Relaxed structures: BiSb3Se3Te3

One point defect at a time was put into BiSb3Se3Te3: Sb vacancy (next to 4 Se and 2 Te); Se-on-Sb antisite (next to 3 Se and 3 Te). The perfect cell has 30 atoms. Its lattice was held, and the atoms relaxed.

BiSb3Se3Te3 (P1), relaxed in r2SCAN+D3(BJ) (VASP):
30
Lattice="0.8974 -4.1758 -7.1656 10.1618 2.0879 -0.0964 -0.8974 -8.3516 7.1656" pbc="T T T"
Sb 8.791 -2.087 -5.117
Te 4.227 -4.176 -4.279
Te 0.469 -6.263 -3.563
Te 0.469 -2.087 -3.563
Se 7.121 -6.264 -2.875
Se 7.121 -2.088 -2.875
Sb 2.273 -8.356 -2.092
Sb 2.273 -4.181 -2.092
Sb 8.414 -8.349 -1.503
Sb 8.414 -4.173 -1.503
Sb 8.414 0.002 -1.503
Se 3.65 -10.44 -0.843
Se 3.65 -6.264 -0.843
Se 3.65 -2.088 -0.843
Se 10.068 -10.439 -0.095
Se 10.068 -6.263 -0.095
Se 10.068 -2.087 -0.095
Te 6.3 -8.35 0.643
Te 6.3 -4.174 0.643
Te 6.3 0.002 0.643
Bi 1.741 -10.44 1.328
Bi 1.741 -6.265 1.328
Bi 1.741 -2.089 1.328
Sb 7.893 -6.263 2.048
Sb 7.893 -2.087 2.048
Te 3.33 -8.352 2.887
Te 3.33 -4.176 2.887
Te -0.429 -6.263 3.602
Se 6.223 -6.264 4.291
Sb 1.375 -8.356 5.073

BiSb3Se3Te3 (P1), relaxed in rev-vdW-DF2 (VASP):
30
Lattice="0.8985 -4.2127 -7.2287 9.98 2.1064 -0.1215 -0.8985 -8.4254 7.2287" pbc="T T T"
Sb 8.594 -2.106 -5.189
Te 4.248 -4.214 -4.31
Te 0.472 -6.319 -3.602
Te 0.472 -2.106 -3.602
Se 6.914 -6.318 -2.92
Se 6.914 -2.106 -2.92
Sb 2.252 -8.429 -2.101
Sb 2.252 -4.216 -2.101
Sb 8.237 -8.425 -1.54
Sb 8.237 -4.212 -1.54
Sb 8.237 0.001 -1.54
Se 3.678 -10.533 -0.852
Se 3.678 -6.32 -0.852
Se 3.678 -2.107 -0.852
Se 9.893 -10.531 -0.122
Se 9.893 -6.318 -0.122
Se 9.893 -2.105 -0.122
Te 6.094 -8.423 0.618
Te 6.094 -4.21 0.618
Te 6.094 0.002 0.618
Bi 1.764 -10.532 1.34
Bi 1.764 -6.319 1.34
Bi 1.764 -2.106 1.34
Sb 7.696 -6.319 2.039
Sb 7.696 -2.106 2.039
Te 3.35 -8.427 2.918
Te 3.35 -4.214 2.918
Te -0.427 -6.319 3.626
Se 6.015 -6.318 4.308
Sb 1.353 -8.429 5.128

BiSb3Se3Te3 (P1), relaxed in LDA (CP2K):
30
Lattice="0.8904 -4.1643 -7.1466 9.731 2.0822 -0.1401 -0.8904 -8.3286 7.1466" pbc="T T T"
Sb 8.37 -2.083 -5.147
Te 4.187 -4.167 -4.26
Te 0.467 -6.246 -3.563
Te 0.467 -2.082 -3.563
Se 6.713 -6.243 -2.911
Se 6.713 -2.079 -2.911
Sb 2.2 -8.332 -2.066
Sb 2.2 -4.168 -2.066
Sb 8.034 -8.327 -1.543
Sb 8.034 -4.163 -1.543
Sb 8.034 0.001 -1.543
Se 3.617 -10.413 -0.839
Se 3.617 -6.249 -0.839
Se 3.617 -2.085 -0.839
Se 9.648 -10.409 -0.15
Se 9.648 -6.245 -0.15
Se 9.648 -2.08 -0.15
Te 5.904 -8.325 0.585
Te 5.904 -4.161 0.585
Te 5.904 0.004 0.585
Bi 1.74 -10.411 1.327
Bi 1.74 -6.247 1.327
Bi 1.74 -2.082 1.327
Sb 7.48 -6.248 1.999
Sb 7.48 -2.083 1.999
Te 3.297 -8.331 2.887
Te 3.297 -4.167 2.887
Te -0.423 -6.246 3.584
Se 5.823 -6.243 4.236
Sb 1.31 -8.332 5.08

A neutral Sb vacancy (next to 4 Se and 2 Te) in BiSb3Se3Te3 (P1), 30-atom cell, relaxed in r2SCAN+D3(BJ) (VASP):
29
Lattice="0.8974 -4.1758 -7.1656 10.1618 2.0879 -0.0964 -0.8974 -8.3516 7.1656" pbc="T T T"
Sb 8.667 -2.097 -4.963
Te 4.302 -4.218 -4.249
Te 10.564 -4.175 -3.665
Se 7.131 -2.03 -2.859
Se 7.172 -6.281 -2.739
Sb 2.254 -4.12 -2.145
Sb 2.093 -8.384 -2.016
Sb 8.35 -8.331 -1.595
Sb 8.55 -0.286 -1.443
Se 3.66 -10.44 -0.876
Se 3.621 -6.257 -0.937
Se 3.611 -2.038 -0.909
Se 0.281 -8.35 -0.153
Se 10.152 -2.062 -0.169
Se 0.185 -0.021 -0.073
Te 6.229 -8.355 0.589
Te 6.28 -0.02 0.69
Te 5.808 -4.107 0.896
Bi 1.927 -6.294 1.307
Bi 1.642 -2.089 1.318
Bi 1.881 -10.479 1.353
Sb 7.59 -6.205 2.127
Sb 7.741 -2.071 2.254
Te 3.695 -4.14 2.69
Te 3.445 -8.325 2.852
Te 9.704 -8.287 3.423
Te -0.432 -6.281 3.526
Se 6.182 -6.241 4.312
Sb 1.311 -8.343 5.095

A neutral Sb vacancy (next to 4 Se and 2 Te) in BiSb3Se3Te3 (P1), 30-atom cell, relaxed in rev-vdW-DF2 (VASP):
29
Lattice="0.8985 -4.2127 -7.2287 9.98 2.1064 -0.1215 -0.8985 -8.4254 7.2287" pbc="T T T"
Sb 8.508 -2.111 -5.055
Te 4.309 -4.257 -4.3
Te 10.389 -4.205 -3.703
Se 6.929 -2.06 -2.924
Se 6.983 -6.319 -2.813
Sb 2.238 -4.165 -2.141
Sb 2.087 -8.45 -2.015
Sb 8.201 -8.387 -1.618
Sb 8.327 -0.24 -1.501
Se 3.684 -10.513 -0.882
Se 3.64 -6.325 -0.942
Se 3.638 -2.069 -0.896
Se 9.979 -2.089 -0.198
Se 0.204 -8.441 -0.139
Te 6.061 -8.416 0.566
Te 6.087 -0.014 0.648
Te 5.687 -4.156 0.864
Bi 1.888 -6.348 1.319
Bi 1.63 -2.107 1.334
Bi 1.861 -10.577 1.359
Sb 7.472 -6.275 2.132
Sb 7.584 -2.092 2.216
Te 3.608 -4.176 2.76
Te 3.448 -8.413 2.868
Te -0.44 -10.472 3.562
Te -0.414 -6.339 3.554
Se 5.994 -6.318 4.328
Sb 1.331 -8.423 5.148
Se -0.777 -8.433 7.146

A neutral Sb vacancy (next to 4 Se and 2 Te) in BiSb3Se3Te3 (P1), 30-atom cell, relaxed in LDA (CP2K):
29
Lattice="0.8904 -4.1643 -7.1466 9.731 2.0822 -0.1401 -0.8904 -8.3286 7.1466" pbc="T T T"
Sb 8.293 -2.081 -5.022
Te 4.241 -4.198 -4.248
Te 10.15 -4.16 -3.682
Se 6.72 -2.009 -2.926
Se 6.771 -6.261 -2.834
Sb 2.177 -4.123 -2.095
Sb 2.058 -8.35 -1.992
Sb 8.004 -8.283 -1.619
Sb 8.1 -0.193 -1.52
Se 3.625 -10.393 -0.866
Se 3.578 -6.244 -0.918
Se 3.591 -2.062 -0.874
Se 0.179 -8.361 -0.132
Se 0.019 -4.133 -0.086
Te 5.878 -8.309 0.538
Te 5.892 -0.016 0.628
Te 5.541 -4.122 0.822
Bi 1.817 -10.447 1.338
Bi 1.831 -6.276 1.307
Bi 1.616 -2.086 1.329
Sb 7.3 -6.206 2.075
Sb 7.374 -2.081 2.149
Te 3.388 -8.323 2.826
Te 3.495 -4.147 2.761
Te -0.432 -10.358 3.534
Te -0.398 -6.265 3.531
Se 5.817 -6.25 4.25
Sb 1.299 -8.336 5.107
Se -0.788 -8.336 7.056

A neutral Se-on-Sb antisite (next to 3 Se and 3 Te) in BiSb3Se3Te3 (P1), 30-atom cell, relaxed in r2SCAN+D3(BJ) (VASP):
30
Lattice="0.8974 -4.1758 -7.1656 10.1618 2.0879 -0.0964 -0.8974 -8.3516 7.1656" pbc="T T T"
Sb 8.656 -2.092 -5.079
Te 4.486 -4.259 -4.552
Te 0.495 -6.196 -3.534
Te 0.547 -2.195 -3.548
Se 7.11 -2.108 -2.866
Se 7.084 -6.3 -2.759
Sb 2.25 -8.199 -2.088
Se 2.188 -3.868 -2.135
Sb 8.4 -8.294 -1.461
Sb 8.435 -4.269 -1.477
Sb 8.481 0.024 -1.461
Se 3.569 -2.286 -0.972
Se 3.671 -10.473 -0.916
Se 3.588 -6.222 -0.872
Se 10.054 -6.271 -0.08
Se 10.114 2.041 -0.103
Se 9.913 -2.083 0.029
Te 6.235 -0.069 0.607
Te 6.234 -8.367 0.673
Te 6.337 -4.23 0.726
Bi 1.919 -10.498 1.306
Bi 1.782 -6.228 1.286
Bi 1.781 -2.069 1.322
Sb 7.971 -2.047 2.023
Sb 7.856 -6.261 2.121
Te 3.323 -8.335 2.882
Te 3.329 -4.17 2.912
Te 9.702 -4.201 3.519
Se 6.225 -6.285 4.329
Sb 1.302 -8.254 5.043

A neutral Se-on-Sb antisite (next to 3 Se and 3 Te) in BiSb3Se3Te3 (P1), 30-atom cell, relaxed in rev-vdW-DF2 (VASP):
30
Lattice="0.8985 -4.2127 -7.2287 9.98 2.1064 -0.1215 -0.8985 -8.4254 7.2287" pbc="T T T"
Sb 8.512 -2.104 -5.176
Te 4.441 -4.285 -4.511
Te 0.538 -6.205 -3.561
Te 0.531 -2.238 -3.55
Se 6.911 -2.11 -2.911
Se 6.893 -6.323 -2.836
Sb 2.23 -8.344 -2.106
Se 2.208 -4.146 -2.132
Sb 8.223 -8.383 -1.522
Sb 8.267 -4.254 -1.522
Sb 8.269 0.004 -1.51
Se 3.602 -2.298 -0.991
Se 3.665 -10.541 -0.892
Se 3.586 -6.16 -0.928
Se 9.888 -6.319 -0.102
Se 9.916 2.08 -0.118
Se 9.774 -2.091 -0.02
Te 6.053 -8.383 0.627
Te 5.998 -0.055 0.618
Te 6.165 -4.225 0.704
Bi 1.859 -10.58 1.326
Bi 1.758 -6.279 1.316
Bi 1.802 -2.106 1.301
Sb 7.759 -2.071 2.025
Sb 7.714 -6.332 2.094
Te 3.333 -8.411 2.904
Te 3.338 -4.212 2.938
Te -0.424 -6.314 3.653
Se 6.026 -6.326 4.334
Sb 1.314 -8.434 5.109

A neutral Se-on-Sb antisite (next to 3 Se and 3 Te) in BiSb3Se3Te3 (P1), 30-atom cell, relaxed in LDA (CP2K):
30
Lattice="0.8904 -4.1643 -7.1466 9.731 2.0822 -0.1401 -0.8904 -8.3286 7.1466" pbc="T T T"
Sb 8.299 -2.081 -5.142
Te 4.331 -4.226 -4.41
Te 0.54 -6.13 -3.516
Te 0.524 -2.208 -3.507
Se 6.703 -6.24 -2.851
Se 6.703 -2.083 -2.902
Sb 2.19 -8.267 -2.07
Se 2.182 -4.12 -2.08
Sb 8.015 -8.29 -1.537
Sb 8.051 -4.195 -1.534
Sb 8.043 0.003 -1.52
Se 3.552 -2.26 -0.966
Se 3.611 -10.424 -0.869
Se 3.54 -6.102 -0.91
Se 9.642 -6.245 -0.134
Se 9.555 -2.065 -0.072
Se 9.655 2.062 -0.144
Te 5.863 -8.281 0.586
Te 5.804 -0.054 0.6
Te 5.976 -4.167 0.666
Bi 1.802 -10.447 1.316
Bi 1.731 -6.208 1.305
Bi 1.76 -2.085 1.292
Sb 7.51 -6.265 2.042
Sb 7.555 -2.051 1.975
Te 3.281 -8.319 2.874
Te 3.288 -4.162 2.903
Te -0.415 -6.242 3.609
Se 5.832 -6.252 4.253
Sb 1.286 -8.347 5.067
